Relaxed structures: MnP

The outermost plane of P on both faces of a (100) film of MnP was replaced by B, As or Te. The film has 12 atoms in its cell. They relaxed, at the in-plane lattice that an earlier step gave it.

A (100) film of MnP, about 8 Å thick, spin-polarized, relaxed in PBE (GPAW):
12
Lattice="3.1592 0 0 0 5.8436 0 0 0 20.1447" pbc="T T F"
P 2.369 5.44 6.449
Mn 2.369 1.739 7.42
Mn 0.79 4.106 7.463
P 0.79 0.418 8.422
P 2.369 3.333 9.073
Mn 2.369 1.141 10.051
Mn 0.79 4.703 10.094
P 0.79 2.51 11.072
P 2.369 5.425 11.723
Mn 2.369 1.737 12.681
Mn 0.79 4.104 12.725
P 0.79 0.403 13.696

A (100) film of MnP, about 8 Å thick, with B for the outermost P, spin-polarized, relaxed in PBE (GPAW):
12
Lattice="3.1592 0 0 0 5.8436 0 0 0 20.2297" pbc="T T F"
B 2.369 5.441 7.227
Mn 2.369 1.702 7.514
Mn 0.79 4.067 7.505
P 0.79 0.348 8.373
P 2.369 3.333 9.124
Mn 2.369 1.142 10.084
Mn 0.79 4.702 10.145
P 0.79 2.511 11.106
P 2.369 5.495 11.856
Mn 2.369 1.777 12.724
Mn 0.79 4.141 12.716
B 0.79 0.403 13.003

A (100) film of MnP, about 8 Å thick, with As for the outermost P, spin-polarized, relaxed in PBE (GPAW):
12
Lattice="3.1592 0 0 0 5.8436 0 0 0 20.2297" pbc="T T F"
As 2.369 5.434 6.118
Mn 2.369 1.738 7.417
Mn 0.79 4.085 7.465
P 0.79 0.421 8.457
P 2.369 3.329 9.088
Mn 2.369 1.132 10.079
Mn 0.79 4.712 10.151
P 0.79 2.514 11.142
P 2.369 5.423 11.772
Mn 2.369 1.758 12.765
Mn 0.79 4.106 12.813
As 0.79 0.41 14.112

A (100) film of MnP, about 8 Å thick, with Te for the outermost P, spin-polarized, relaxed in PBE (GPAW):
12
Lattice="3.1592 0 0 0 5.8436 0 0 0 20.2297" pbc="T T F"
Te 2.369 5.445 5.659
Mn 2.369 1.692 7.433
Mn 0.79 4.143 7.451
P 0.79 0.45 8.528
P 2.369 3.333 9.035
Mn 2.369 1.156 10.109
Mn 0.79 4.687 10.121
P 0.79 2.511 11.194
P 2.369 5.394 11.702
Mn 2.369 1.7 12.779
Mn 0.79 4.151 12.797
Te 0.79 0.399 14.57
